Relaxed structures: KTlCl4

In KTlCl4, a fraction x of the K atoms was replaced by Na. Every composition used one cell of 12 atoms with 2 of these sites, and the atoms and the lattice relaxed.

KTlCl4 (I41/a), relaxed in PBEsol (VASP):
{"group": "I4_1/a", "origin": 2, "cell": {"a": 6.914, "c": 15.125}, "sites": [["Cl", "16f", 0.1707, 0.4949, 0.7129], ["K", "4a", 0, 0.25, 0.125], ["Tl", "4b", 0, 0.25, 0.625]]}

KTlCl4 (I41/a), relaxed in TM (VASP):
{"group": "I4_1/a", "origin": 2, "cell": {"a": 6.887, "c": 14.814}, "sites": [["Cl", "16f", 0.1764, 0.4948, 0.215], ["K", "4b", 0, 0.25, 0.625], ["Tl", "4a", 0, 0.25, 0.125]]}

KTlCl4 (I41/a), relaxed in r2SCAN (GPAW):
{"group": "I4_1/a", "origin": 2, "cell": {"a": 6.94, "c": 15.131}, "sites": [["Cl", "16f", 0.1697, 0.496, 0.7124], ["K", "4a", 0, 0.25, 0.125], ["Tl", "4b", 0, 0.25, 0.625]]}

KNaTl2Cl8 (I-4), relaxed in TM (VASP):
{"group": "I-4", "cell": {"a": 6.699, "c": 14.689}, "sites": [["Cl", "8g", 0.1759, 0.2515, 0.593], ["Cl", "8g", 0.1877, 0.7583, 0.1652], ["K", "2a", 0, 0, 0], ["Na", "2d", 0, 0.5, 0.75], ["Tl", "2b", 0, 0, 0.5], ["Tl", "2c", 0, 0.5, 0.25]]}

NaTlCl4 (I41/a), relaxed in TM (VASP):
{"group": "I4_1/a", "origin": 2, "cell": {"a": 6.539, "c": 14.353}, "sites": [["Cl", "16f", 0.1917, 0.0133, 0.7872], ["Na", "4b", 0, 0.25, 0.625], ["Tl", "4a", 0, 0.25, 0.125]]}

NaTlCl4 (I41/a), relaxed in r2SCAN (GPAW):
{"group": "I4_1/a", "origin": 2, "cell": {"a": 6.586, "c": 14.711}, "sites": [["Cl", "16f", 0.1884, 0.0122, 0.29], ["Na", "4a", 0, 0.25, 0.125], ["Tl", "4b", 0, 0.25, 0.625]]}
